Relaxed structures: GaSb

In GaSb, one Sb atom in 16 was replaced by Cl or Br. All runs used one cell of 32 atoms, in which the atoms and the lattice relaxed.

GaSb (F-43m), relaxed in SOGGA11 (VASP):
{"group": "F-43m", "cell": {"a": 6.137}, "sites": [["Ga", "4a", 0, 0, 0], ["Sb", "4d", 0.25, 0.25, 0.75]]}

Cl substituting for Sb in GaSb (F-43m), 1 in 16, relaxed in r2SCAN (VASP):
{"group": "I-43m", "cell": {"a": 12.309}, "sites": [["Cl", "2a", 0, 0, 0], ["Ga", "8c", 0.1282, 0.1282, 0.1282], ["Ga", "24g", 0.124, 0.3748, 0.3748], ["Sb", "6b", 0, 0, 0.5], ["Sb", "24g", 0.0017, 0.2498, 0.7502]]}

Cl substituting for Sb in GaSb (F-43m), 1 in 16, relaxed in PBEsol (VASP):
{"group": "I-43m", "cell": {"a": 12.261}, "sites": [["Cl", "2a", 0, 0, 0], ["Ga", "8c", 0.1274, 0.1274, 0.1274], ["Ga", "24g", 0.1241, 0.3747, 0.3747], ["Sb", "6b", 0, 0, 0.5], ["Sb", "24g", 0.0017, 0.2498, 0.7502]]}

Cl substituting for Sb in GaSb (F-43m), 1 in 16, relaxed in SOGGA11 (VASP):
{"group": "I-43m", "cell": {"a": 12.286}, "sites": [["Cl", "2a", 0, 0, 0], ["Ga", "8c", 0.1257, 0.1257, 0.1257], ["Ga", "24g", 0.1237, 0.3741, 0.3741], ["Sb", "6b", 0, 0, 0.5], ["Sb", "24g", 0.0017, 0.2492, 0.7508]]}

Br substituting for Sb in GaSb (F-43m), 1 in 16, relaxed in r2SCAN (VASP):
{"group": "I-43m", "cell": {"a": 12.338}, "sites": [["Br", "2a", 0, 0, 0], ["Ga", "8c", 0.1315, 0.1315, 0.1315], ["Ga", "24g", 0.1239, 0.3752, 0.3752], ["Sb", "6b", 0, 0, 0.5], ["Sb", "24g", 0.0017, 0.2506, 0.7494]]}

Br substituting for Sb in GaSb (F-43m), 1 in 16, relaxed in PBEsol (VASP):
{"group": "I-43m", "cell": {"a": 12.288}, "sites": [["Br", "2a", 0, 0, 0], ["Ga", "8c", 0.1309, 0.1309, 0.1309], ["Ga", "24g", 0.124, 0.3751, 0.3751], ["Sb", "6b", 0, 0, 0.5], ["Sb", "24g", 0.0018, 0.2506, 0.7494]]}

Br substituting for Sb in GaSb (F-43m), 1 in 16, relaxed in SOGGA11 (VASP):
{"group": "I-43m", "cell": {"a": 12.317}, "sites": [["Br", "2a", 0, 0, 0], ["Ga", "8c", 0.1306, 0.1306, 0.1306], ["Ga", "24g", 0.123, 0.3743, 0.3743], ["Sb", "6b", 0, 0, 0.5], ["Sb", "24g", 0.0028, 0.2502, 0.7498]]}
